Relaxed structures: Sc2GaN3

A uniaxial stress strained Sc2GaN3 along [11-20]. Positive strain is tensile. Indices refer to the conventional cell of the ordered crystal (P-3m1). On the cubic axes of the simpler crystal in which Sc and Ga aren't told apart, [11-20] is of the type <110>. The atoms and the rest of the lattice relaxed, so that the only stress is the imposed one.

Sc2GaN3 (P-3m1), -0.8% uniaxial strain along [11-20], relaxed in PBEsol (VASP):
{"group": "C2/m", "cell": {"a": 5.434, "b": 3.103, "c": 7.513, "beta": 90.31}, "sites": [["Ga", "2a", 0, 0, 0], ["N", "2c", 0, 0, 0.5], ["N", "4i", 0.1642, 0.5, 0.1572], ["Sc", "4i", 0.1678, 0.5, 0.6737]]}

Sc2GaN3 (P-3m1), -1.6% uniaxial strain along [11-20], relaxed in PBEsol (VASP):
{"group": "C2/m", "cell": {"a": 5.45, "b": 3.078, "c": 7.524, "beta": 90.61}, "sites": [["Ga", "2a", 0, 0, 0], ["N", "2c", 0, 0, 0.5], ["N", "4i", 0.1617, 0.5, 0.1572], ["Sc", "4i", 0.1688, 0.5, 0.6736]]}

Sc2GaN3 (P-3m1), -2.4% uniaxial strain along [11-20], relaxed in PBEsol (VASP):
{"group": "C2/m", "cell": {"a": 5.466, "b": 3.053, "c": 7.536, "beta": 90.86}, "sites": [["Ga", "2a", 0, 0, 0], ["N", "2c", 0, 0, 0.5], ["N", "4i", 0.1595, 0.5, 0.1573], ["Sc", "4i", 0.1696, 0.5, 0.6736]]}

Sc2GaN3 (P-3m1), -2.4% uniaxial strain along [11-20], relaxed in LDA (CP2K):
{"group": "C2/m", "cell": {"a": 5.421, "b": 3.029, "c": 7.467, "beta": 90.77}, "sites": [["Ga", "2a", 0, 0, 0], ["N", "2c", 0, 0, 0.5], ["N", "4i", 0.1602, 0.5, 0.158], ["Sc", "4i", 0.1694, 0.5, 0.6735]]}

Sc2GaN3 (P-3m1), -2.4% uniaxial strain along [11-20], other dimensions held, relaxed in PBEsol (VASP):
{"group": "C2/m", "cell": {"a": 5.418, "b": 3.053, "c": 7.503, "beta": 90.0}, "sites": [["Ga", "2a", 0, 0, 0], ["N", "2c", 0, 0, 0.5], ["N", "4i", 0.1634, 0.5, 0.1569], ["Sc", "4i", 0.1678, 0.5, 0.6737]]}
